Relaxed structures: TaNbCo4

One point defect at a time was put into TaNbCo4: Nb vacancy; Ta vacancy; Co-on-Ta antisite. The perfect cell has 24 atoms. Its lattice was held, and the atoms relaxed.

A neutral Nb vacancy in TaNbCo4 (F-43m), 24-atom cell, spin-polarized, relaxed in PBEsol (VASP):
{"group": "P-43m", "cell": {"a": 6.636}, "sites": [["Co", "4e", 0.3767, 0.3767, 0.6233], ["Co", "12i", 0.1282, 0.1282, 0.6215], ["Nb", "3c", 0, 0.5, 0.5], ["Ta", "4e", 0.2253, 0.2253, 0.2253]]}

A neutral Ta vacancy in TaNbCo4 (F-43m), 24-atom cell, spin-polarized, relaxed in PBEsol (VASP):
{"group": "P-43m", "cell": {"a": 6.636}, "sites": [["Co", "4e", 0.1231, 0.1231, 0.8769], ["Co", "12i", 0.1215, 0.3712, 0.6288], ["Nb", "4e", 0.2773, 0.2773, 0.2773], ["Ta", "3d", 0, 0, 0.5]]}

A neutral Co-on-Ta antisite in TaNbCo4 (F-43m), 24-atom cell, spin-polarized, relaxed in PBEsol (VASP):
{"group": "P-43m", "cell": {"a": 6.636}, "sites": [["Co", "1b", 0.5, 0.5, 0.5], ["Co", "4e", 0.1235, 0.1235, 0.8765], ["Co", "12i", 0.1252, 0.3731, 0.6269], ["Nb", "4e", 0.2678, 0.2678, 0.2678], ["Ta", "3d", 0, 0, 0.5]]}
